Tetragonal MnCu4Zn5 from first principles

The starting structure is a calculated one from the Alexandria database (agm006039046).

How was it computed?
VASP relaxed the cell in PBEsol, with PBE PAW potentials (Mn_pv, Cu, Zn), a 500 eV cutoff, Gaussian smearing of 0.1 eV. A copy was also relaxed with the machine-learned potential PET-OMat-S.

Computing times, on virtual CPUs of a shared Intel Xeon server
Method | k-points | One run
PBEsol (VASP) | 11×11×2 | not given
rSCAN (VASP) | 11×11×2 | not given
MS-PBEl (VASP) | 11×11×2 | not given
PET-OMat-S | n/a | under 1 s on 1 CPU
PBEsol+DMFT (w2dynamics) | 14×14×2 | 5.2 min on 16 CPUs
One run is the wall time to compute the 10-atom cell from scratch, at fixed geometry with those k-points, plus any analysis of its bands, orbitals and charges, which differs between methods. DMFT's k-points and times are for primitive cells, which can have fewer atoms, and one run covers its bands and all the iterations of its loop.

The formation energy's elemental references include antiferromagnetic fcc Mn. The anisotropy is the energy with the spins across an axis, as a mean over such directions, less that with them along it. Here that axis is the crystal's main axis of symmetry. It is the spin-orbit part alone, with no dipolar or shape energy, for a perfectly ordered crystal at 0 K, from the magnetic force theorem on a finer k-mesh than the one listed (in the first method, 24×24×4). In tests on 17 metals, PBEsol gave the measured sign for 16, but came within a factor of two for only 10. The spins were started parallel, and another order may lie lower.

Where are the atoms?
{"space_group": "P4/mmm (No. 123)", "abc_angstrom": [2.666, 2.666, 17.475], "angles": [90, 90, 90], "sites": [["Mn", "1a", 0, 0, 0], ["Cu", "2g", 0, 0, 0.2012], ["Cu", "2g", 0, 0, 0.4004], ["Zn", "1d", 0.5, 0.5, 0.5], ["Zn", "2h", 0.5, 0.5, 0.1015], ["Zn", "2h", 0.5, 0.5, 0.3006]]}

What is known of its stability?
At 0 K, PET-OMat-S finds no imaginary vibration at the zone centre.

What does the calculation predict?
Property | Method and value
Formation energy (eV/atom) | PBEsol gives −0.062, PET-OMat-S gives −0.071
Spin moment per atom (μB) | PBEsol gives 0.27
Volume per atom (Å³) | PBEsol gives 12.42, PET-OMat-S gives 13.03
Magnetocrystalline anisotropy (positive for an easy axis), in meV/atom | PBEsol gives 0.038

It has no band gap in PBEsol. Dynamical mean-field theory (PBEsol+DMFT in w2dynamics; U = 6 eV and J = 0.76 eV on Mn d) describes the paramagnet at 600 K. Such results depend on U and J. The paramagnet is a bad metal, in which d electrons of Mn scatter too strongly to form quasiparticles, so it has no mass enhancement. It has unscreened d moments of up to 2.7 μB.